Relaxed structures: Ca2Ag6Zn

Films of Ca2Ag6Zn were cut with (0001) or (10-10) faces. Each has the bulk's composition, and bare surfaces. Indices refer to the conventional cell of the ordered crystal (P-3m1). The in-plane lattice was held at the bulk's, and all atoms relaxed.

Ca2Ag6Zn (P-3m1), relaxed in PBEsol:
{"group": "P-3m1", "cell": {"a": 5.847, "c": 6.048}, "sites": [["Ag", "6i", 0.1736, 0.3473, 0.6786], ["Ca", "2d", "1/3", "2/3", 0.1489], ["Zn", "1a", 0, 0, 0]]}

Ca2Ag6Zn (P-3m1), relaxed in r2SCAN+D3(BJ)-ATM:
{"group": "P-3m1", "cell": {"a": 5.885, "c": 6.068}, "sites": [["Ag", "6i", 0.1738, 0.3477, 0.6791], ["Ca", "2d", "1/3", "2/3", 0.1471], ["Zn", "1a", 0, 0, 0]]}

The (0001) surface of Ca2Ag6Zn (P-3m1), 12.1 Å film, relaxed in r2SCAN:
18
Lattice="5.9149 0 0 -2.9574 5.1224 0 0 0 22.9367" pbc="T T F"
Ag 1.52 0.878 6.448
Ag 4.394 0.878 6.448
Ag 2.957 3.367 6.448
Ca 0 3.415 7.583
Zn 0 0 8.406
Ca 2.957 1.707 9.285
Ag 0 1.774 10.369
Ag -1.421 4.235 10.369
Ag 1.421 4.235 10.369
Ag 1.536 0.887 12.568
Ag 4.379 0.887 12.568
Ag 2.957 3.348 12.568
Ca 0 3.415 13.651
Zn 0 0 14.531
Ca 2.957 1.707 15.353
Ag 0 1.756 16.489
Ag -1.437 4.245 16.489
Ag 1.437 4.245 16.489

The (0001) surface of Ca2Ag6Zn (P-3m1), 12.1 Å film, relaxed in PBEsol:
18
Lattice="5.8473 0 0 -2.9236 5.0639 0 0 0 22.9367" pbc="T T F"
Ag 1.502 0.867 6.493
Ag 4.345 0.867 6.493
Ag 2.924 3.329 6.493
Ca 0 3.376 7.618
Zn 0 0 8.434
Ca 2.924 1.688 9.314
Ag 0 1.752 10.38
Ag -1.407 4.188 10.38
Ag 1.407 4.188 10.38
Ag 1.517 0.876 12.556
Ag 4.33 0.876 12.556
Ag 2.924 3.312 12.556
Ca 0 3.376 13.623
Zn 0 0 14.502
Ca 2.924 1.688 15.319
Ag 0 1.735 16.443
Ag -1.421 4.196 16.443
Ag 1.421 4.196 16.443

The (0001) surface of Ca2Ag6Zn (P-3m1), 12.1 Å film, relaxed in r2SCAN+D3(BJ)-ATM:
18
Lattice="5.8847 0 0 -2.9423 5.0963 0 0 0 22.9367" pbc="T T F"
Ag 1.511 0.873 6.462
Ag 4.373 0.873 6.462
Ag 2.942 3.351 6.462
Ca 0 3.398 7.601
Zn 0 0 8.418
Ca 2.942 1.699 9.295
Ag 0 1.765 10.373
Ag -1.414 4.214 10.373
Ag 1.414 4.214 10.373
Ag 1.529 0.883 12.564
Ag 4.356 0.883 12.564
Ag 2.942 3.331 12.564
Ca 0 3.398 13.642
Zn 0 0 14.519
Ca 2.942 1.699 15.336
Ag 0 1.745 16.475
Ag -1.431 4.224 16.475
Ag 1.431 4.224 16.475

The (10-10) surface of Ca2Ag6Zn (P-3m1), 10.1 Å film, relaxed in r2SCAN:
18
Lattice="5.9149 0 0 0 6.1007 0 0 0 21.5794" pbc="T T F"
Ca 0 0.82 6.536
Ag 2.957 1.881 6.662
Ag 1.409 4.111 7.269
Ag 4.506 4.111 7.269
Zn 2.957 5.987 8.289
Ag 1.402 1.905 9.098
Ag 4.512 1.905 9.098
Ca 0 5.129 9.893
Ag 2.957 4.04 10.063
Ag 0 2.061 11.516
Ca 2.957 0.972 11.687
Ag 1.555 4.196 12.482
Ag 4.36 4.196 12.482
Zn 0 0.114 13.29
Ag 1.548 1.99 14.31
Ag 4.367 1.99 14.31
Ag 0 4.22 14.918
Ca 2.957 5.281 15.043

The (10-10) surface of Ca2Ag6Zn (P-3m1), 10.1 Å film, relaxed in PBEsol:
18
Lattice="5.8473 0 0 0 6.0482 0 0 0 21.5794" pbc="T T F"
Ca 0 0.819 6.585
Ag 2.924 1.868 6.694
Ag 1.398 4.079 7.311
Ag 4.449 4.079 7.311
Zn 2.924 5.941 8.318
Ag 1.388 1.896 9.109
Ag 4.459 1.896 9.109
Ca 0 5.08 9.908
Ag 2.924 4.009 10.072
Ag 0 2.039 11.507
Ca 2.924 0.968 11.671
Ag 1.536 4.152 12.47
Ag 4.312 4.152 12.47
Zn 0 0.107 13.262
Ag 1.526 1.97 14.268
Ag 4.322 1.97 14.268
Ag 0 4.18 14.885
Ca 2.924 5.229 14.994

The (10-10) surface of Ca2Ag6Zn (P-3m1), 10.1 Å film, relaxed in r2SCAN+D3(BJ)-ATM:
18
Lattice="5.8847 0 0 0 6.0689 0 0 0 21.5794" pbc="T T F"
Ca 0 0.809 6.542
Ag 2.942 1.86 6.661
Ag 1.404 4.086 7.28
Ag 4.481 4.086 7.28
Zn 2.942 5.953 8.302
Ag 1.396 1.892 9.103
Ag 4.489 1.892 9.103
Ca 0 5.103 9.896
Ag 2.942 4.018 10.069
Ag 0 2.051 11.51
Ca 2.942 0.966 11.683
Ag 1.546 4.177 12.477
Ag 4.338 4.177 12.477
Zn 0 0.115 13.277
Ag 1.539 1.983 14.3
Ag 4.346 1.983 14.3
Ag 0 4.209 14.918
Ca 2.942 5.26 15.038
